Relaxed structures: TiPtGe

In TiPtGe, one Pt atom in 8 was replaced by Be, Y or Lu. All runs used one cell of 24 atoms, in which the atoms and the lattice relaxed.

TiPtGe (F-43m), relaxed in r2SCAN+D3(BJ)-ATM:
{"group": "F-43m", "cell": {"a": 5.931}, "sites": [["Ge", "4b", 0, 0, 0.5], ["Pt", "4d", 0.25, 0.25, 0.75], ["Ti", "4a", 0, 0, 0]]}

Be substituting for Pt in TiPtGe (F-43m), 1 in 8, spin-polarized, relaxed in r2SCAN:
{"group": "F-43m", "cell": {"a": 11.826}, "sites": [["Be", "4d", 0.25, 0.25, 0.75], ["Ge", "16e", 0.1246, 0.1246, 0.3754], ["Ge", "16e", 0.1302, 0.1302, 0.8698], ["Pt", "4c", 0.25, 0.25, 0.25], ["Pt", "24f", 0, 0, 0.249], ["Ti", "16e", 0.1252, 0.1252, 0.1252], ["Ti", "16e", 0.1284, 0.1284, 0.6284]]}

Be substituting for Pt in TiPtGe (F-43m), 1 in 8, spin-polarized, relaxed in PBEsol (doubtful):
{"group": "F-43m", "cell": {"a": 11.769}, "sites": [["Be", "4d", 0.25, 0.25, 0.75], ["Ge", "16e", 0.1249, 0.1249, 0.3751], ["Ge", "16e", 0.131, 0.131, 0.869], ["Pt", "4c", 0.25, 0.25, 0.25], ["Pt", "24f", 0, 0, 0.2492], ["Ti", "16e", 0.1252, 0.1252, 0.1252], ["Ti", "16e", 0.1278, 0.1278, 0.6278]]}

Be substituting for Pt in TiPtGe (F-43m), 1 in 8, spin-polarized, relaxed in r2SCAN+D3(BJ)-ATM:
{"group": "F-43m", "cell": {"a": 11.792}, "sites": [["Be", "4d", 0.25, 0.25, 0.75], ["Ge", "16e", 0.1245, 0.1245, 0.3755], ["Ge", "16e", 0.1303, 0.1303, 0.8697], ["Pt", "4c", 0.25, 0.25, 0.25], ["Pt", "24f", 0, 0, 0.249], ["Ti", "16e", 0.1252, 0.1252, 0.1252], ["Ti", "16e", 0.1286, 0.1286, 0.6286]]}

Y substituting for Pt in TiPtGe (F-43m), 1 in 8, relaxed in r2SCAN:
{"group": "I-4", "cell": {"a": 8.578, "c": 12.083}, "sites": [["Ge", "8g", 0.021, 0.7567, 0.6194], ["Ge", "8g", 0.0521, 0.2596, 0.1322], ["Pt", "2b", 0, 0, 0.5], ["Pt", "4f", 0, 0.5, 0.0042], ["Pt", "8g", 0.2084, 0.7789, 0.2307], ["Ti", "8g", 0.0184, 0.257, 0.3724], ["Ti", "8g", 0.0312, 0.6906, 0.8436], ["Y", "2a", 0, 0, 0]]}

Y substituting for Pt in TiPtGe (F-43m), 1 in 8, relaxed in PBEsol:
{"group": "I-4", "cell": {"a": 8.549, "c": 11.946}, "sites": [["Ge", "8g", 0.0216, 0.756, 0.6195], ["Ge", "8g", 0.0536, 0.2602, 0.1316], ["Pt", "2b", 0, 0, 0.5], ["Pt", "4f", 0, 0.5, 0.0045], ["Pt", "8g", 0.2072, 0.7808, 0.2301], ["Ti", "8g", 0.0192, 0.2559, 0.3725], ["Ti", "8g", 0.0322, 0.6916, 0.8444], ["Y", "2a", 0, 0, 0]]}

Y substituting for Pt in TiPtGe (F-43m), 1 in 8, relaxed in r2SCAN+D3(BJ)-ATM:
{"group": "I-4", "cell": {"a": 8.557, "c": 12.024}, "sites": [["Ge", "8g", 0.0212, 0.7565, 0.6195], ["Ge", "8g", 0.0527, 0.2597, 0.1319], ["Pt", "2b", 0, 0, 0.5], ["Pt", "4f", 0, 0.5, 0.0043], ["Pt", "8g", 0.2078, 0.7796, 0.2304], ["Ti", "8g", 0.0187, 0.2566, 0.3724], ["Ti", "8g", 0.0319, 0.6916, 0.8441], ["Y", "2a", 0, 0, 0]]}

Lu substituting for Pt in TiPtGe (F-43m), 1 in 8, spin-polarized, relaxed in r2SCAN:
{"group": "R3m", "cell": {"a": 8.434, "c": 20.588}, "sites": [["Ge", "3a", 0, 0, 0.2435], ["Ge", "3a", 0, 0, 0.7445], ["Ge", "9b", 0.0086, 0.5043, 0.7379], ["Ge", "9b", 0.1701, 0.3403, 0.5719], ["Lu", "3a", 0, 0, 0.4689], ["Pt", "3a", 0, 0, 0.8653], ["Pt", "9b", 0.0021, 0.501, 0.3643], ["Pt", "9b", 0.0074, 0.5037, 0.8671], ["Ti", "3a", 0, 0, 0.6195], ["Ti", "3a", 0, 0, 0.9904], ["Ti", "9b", 0.0422, 0.5211, 0.9954], ["Ti", "9b", 0.1688, 0.3375, 0.8236]]}

Lu substituting for Pt in TiPtGe (F-43m), 1 in 8, spin-polarized, relaxed in PBEsol:
{"group": "R3m", "cell": {"a": 8.386, "c": 20.457}, "sites": [["Ge", "3a", 0, 0, 0.2438], ["Ge", "3a", 0, 0, 0.7443], ["Ge", "9b", 0.0095, 0.5047, 0.738], ["Ge", "9b", 0.1701, 0.3401, 0.5718], ["Lu", "3a", 0, 0, 0.4682], ["Pt", "3a", 0, 0, 0.8653], ["Pt", "9b", 0.0031, 0.5016, 0.3641], ["Pt", "9b", 0.0067, 0.5034, 0.8672], ["Ti", "3a", 0, 0, 0.6187], ["Ti", "3a", 0, 0, 0.9903], ["Ti", "9b", 0.0455, 0.5228, 0.9962], ["Ti", "9b", 0.1687, 0.3373, 0.8235]]}

Lu substituting for Pt in TiPtGe (F-43m), 1 in 8, spin-polarized, relaxed in r2SCAN+D3(BJ)-ATM:
{"group": "R3m", "cell": {"a": 8.408, "c": 20.521}, "sites": [["Ge", "3a", 0, 0, 0.2435], ["Ge", "3a", 0, 0, 0.7445], ["Ge", "9b", 0.0086, 0.5043, 0.7379], ["Ge", "9b", 0.1701, 0.3403, 0.5719], ["Lu", "3a", 0, 0, 0.4688], ["Pt", "3a", 0, 0, 0.8653], ["Pt", "9b", 0.0022, 0.5011, 0.3643], ["Pt", "9b", 0.0072, 0.5036, 0.8671], ["Ti", "3a", 0, 0, 0.6195], ["Ti", "3a", 0, 0, 0.9903], ["Ti", "9b", 0.0431, 0.5216, 0.9955], ["Ti", "9b", 0.1686, 0.3373, 0.8236]]}
